Relaxed structures: NbIrZn

In NbIrZn, every Ir atom was replaced by Cu or Pt. Each began in the structure of NbIrZn, and the atoms and the lattice relaxed within its symmetry.

NbIrZn (P-6m2), relaxed in PBEsol (our DFT code):
{"group": "P-6m2", "cell": {"a": 4.311, "c": 2.784}, "sites": [["Ir", "1d", "1/3", "2/3", 0.5], ["Nb", "1a", 0, 0, 0], ["Zn", "1f", "2/3", "1/3", 0.5]]}

NbIrZn (P-6m2), relaxed in GAM (VASP):
{"group": "P-6m2", "cell": {"a": 4.38, "c": 2.798}, "sites": [["Ir", "1d", "1/3", "2/3", 0.5], ["Nb", "1a", 0, 0, 0], ["Zn", "1f", "2/3", "1/3", 0.5]]}

NbIrZn (P-6m2), relaxed in vdW-DF3-opt1 (Quantum ESPRESSO):
{"group": "P-6m2", "cell": {"a": 4.321, "c": 2.79}, "sites": [["Ir", "1d", "1/3", "2/3", 0.5], ["Nb", "1a", 0, 0, 0], ["Zn", "1f", "2/3", "1/3", 0.5]]}

NbIrZn (P-6m2), relaxed in revTPSS (VASP):
{"group": "P-6m2", "cell": {"a": 4.317, "c": 2.789}, "sites": [["Ir", "1d", "1/3", "2/3", 0.5], ["Nb", "1a", 0, 0, 0], ["Zn", "1f", "2/3", "1/3", 0.5]]}

NbIrZn (P-6m2), relaxed in HISS (our DFT code):
{"group": "P-6m2", "cell": {"a": 4.32, "c": 2.784}, "sites": [["Ir", "1d", "1/3", "2/3", 0.5], ["Nb", "1a", 0, 0, 0], ["Zn", "1f", "2/3", "1/3", 0.5]]}

NbIrZn (P-6m2), relaxed in HSE06 (our DFT code):
{"group": "P-6m2", "cell": {"a": 4.332, "c": 2.793}, "sites": [["Ir", "1d", "1/3", "2/3", 0.5], ["Nb", "1a", 0, 0, 0], ["Zn", "1f", "2/3", "1/3", 0.5]]}

NbIrZn (P-6m2), relaxed in LDA (SIESTA):
{"group": "P-6m2", "cell": {"a": 4.285, "c": 2.756}, "sites": [["Ir", "1d", "1/3", "2/3", 0.5], ["Nb", "1a", 0, 0, 0], ["Zn", "1f", "2/3", "1/3", 0.5]]}

NbCuZn (P-6m2), relaxed in PBEsol (our DFT code):
{"group": "P-6m2", "cell": {"a": 4.226, "c": 2.739}, "sites": [["Cu", "1d", "1/3", "2/3", 0.5], ["Nb", "1a", 0, 0, 0], ["Zn", "1f", "2/3", "1/3", 0.5]]}

NbCuZn (P-6m2), relaxed in vdW-DF3-opt1 (Quantum ESPRESSO):
{"group": "P-6m2", "cell": {"a": 4.227, "c": 2.742}, "sites": [["Cu", "1d", "1/3", "2/3", 0.5], ["Nb", "1a", 0, 0, 0], ["Zn", "1f", "2/3", "1/3", 0.5]]}

NbCuZn (P-6m2), relaxed in revTPSS (VASP):
{"group": "P-6m2", "cell": {"a": 4.219, "c": 2.752}, "sites": [["Cu", "1d", "1/3", "2/3", 0.5], ["Nb", "1a", 0, 0, 0], ["Zn", "1f", "2/3", "1/3", 0.5]]}

NbCuZn (P-6m2), relaxed in HSE06 (our DFT code):
{"group": "P-6m2", "cell": {"a": 4.277, "c": 2.762}, "sites": [["Cu", "1d", "1/3", "2/3", 0.5], ["Nb", "1a", 0, 0, 0], ["Zn", "1f", "2/3", "1/3", 0.5]]}

NbPtZn (P-6m2), relaxed in PBEsol (our DFT code):
{"group": "P-6m2", "cell": {"a": 4.366, "c": 2.742}, "sites": [["Nb", "1a", 0, 0, 0], ["Pt", "1d", "1/3", "2/3", 0.5], ["Zn", "1f", "2/3", "1/3", 0.5]]}

NbPtZn (P-6m2), relaxed in GAM (VASP):
{"group": "P-6m2", "cell": {"a": 4.443, "c": 2.775}, "sites": [["Nb", "1a", 0, 0, 0], ["Pt", "1d", "1/3", "2/3", 0.5], ["Zn", "1f", "2/3", "1/3", 0.5]]}

NbPtZn (P-6m2), relaxed in vdW-DF3-opt1 (Quantum ESPRESSO):
{"group": "P-6m2", "cell": {"a": 4.377, "c": 2.748}, "sites": [["Nb", "1a", 0, 0, 0], ["Pt", "1d", "1/3", "2/3", 0.5], ["Zn", "1f", "2/3", "1/3", 0.5]]}

NbPtZn (P-6m2), relaxed in revTPSS (VASP):
{"group": "P-6m2", "cell": {"a": 4.37, "c": 2.75}, "sites": [["Nb", "1a", 0, 0, 0], ["Pt", "1d", "1/3", "2/3", 0.5], ["Zn", "1f", "2/3", "1/3", 0.5]]}

NbPtZn (P-6m2), relaxed in HISS (our DFT code):
{"group": "P-6m2", "cell": {"a": 4.393, "c": 2.726}, "sites": [["Nb", "1a", 0, 0, 0], ["Pt", "1d", "1/3", "2/3", 0.5], ["Zn", "1f", "2/3", "1/3", 0.5]]}

NbPtZn (P-6m2), relaxed in HSE06 (our DFT code):
{"group": "P-6m2", "cell": {"a": 4.405, "c": 2.735}, "sites": [["Nb", "1a", 0, 0, 0], ["Pt", "1d", "1/3", "2/3", 0.5], ["Zn", "1f", "2/3", "1/3", 0.5]]}

NbPtZn (P-6m2), relaxed in LDA (SIESTA):
{"group": "P-6m2", "cell": {"a": 4.336, "c": 2.715}, "sites": [["Nb", "1a", 0, 0, 0], ["Pt", "1d", "1/3", "2/3", 0.5], ["Zn", "1f", "2/3", "1/3", 0.5]]}

NbCuZn (P-6m2), held on the lattice of NbIrZn, relaxed in r2SCAN (our DFT code):
{"group": "P-6m2", "cell": {"a": 4.332, "c": 2.805}, "sites": [["Cu", "1d", "1/3", "2/3", 0.5], ["Nb", "1a", 0, 0, 0], ["Zn", "1f", "2/3", "1/3", 0.5]]}

NbCuZn (P-6m2), held on the lattice of NbIrZn, relaxed in PBEsol (our DFT code):
{"group": "P-6m2", "cell": {"a": 4.311, "c": 2.784}, "sites": [["Cu", "1d", "1/3", "2/3", 0.5], ["Nb", "1a", 0, 0, 0], ["Zn", "1f", "2/3", "1/3", 0.5]]}

NbCuZn (P-6m2), held on the lattice of NbIrZn, relaxed in vdW-DF3-opt1 (Quantum ESPRESSO):
{"group": "P-6m2", "cell": {"a": 4.321, "c": 2.79}, "sites": [["Cu", "1d", "1/3", "2/3", 0.5], ["Nb", "1a", 0, 0, 0], ["Zn", "1f", "2/3", "1/3", 0.5]]}

NbCuZn (P-6m2), held on the lattice of NbIrZn, relaxed in revTPSS (VASP):
{"group": "P-6m2", "cell": {"a": 4.317, "c": 2.789}, "sites": [["Cu", "1d", "1/3", "2/3", 0.5], ["Nb", "1a", 0, 0, 0], ["Zn", "1f", "2/3", "1/3", 0.5]]}

NbCuZn (P-6m2), held on the lattice of NbIrZn, relaxed in HSE06 (our DFT code):
{"group": "P-6m2", "cell": {"a": 4.332, "c": 2.793}, "sites": [["Cu", "1d", "1/3", "2/3", 0.5], ["Nb", "1a", 0, 0, 0], ["Zn", "1f", "2/3", "1/3", 0.5]]}
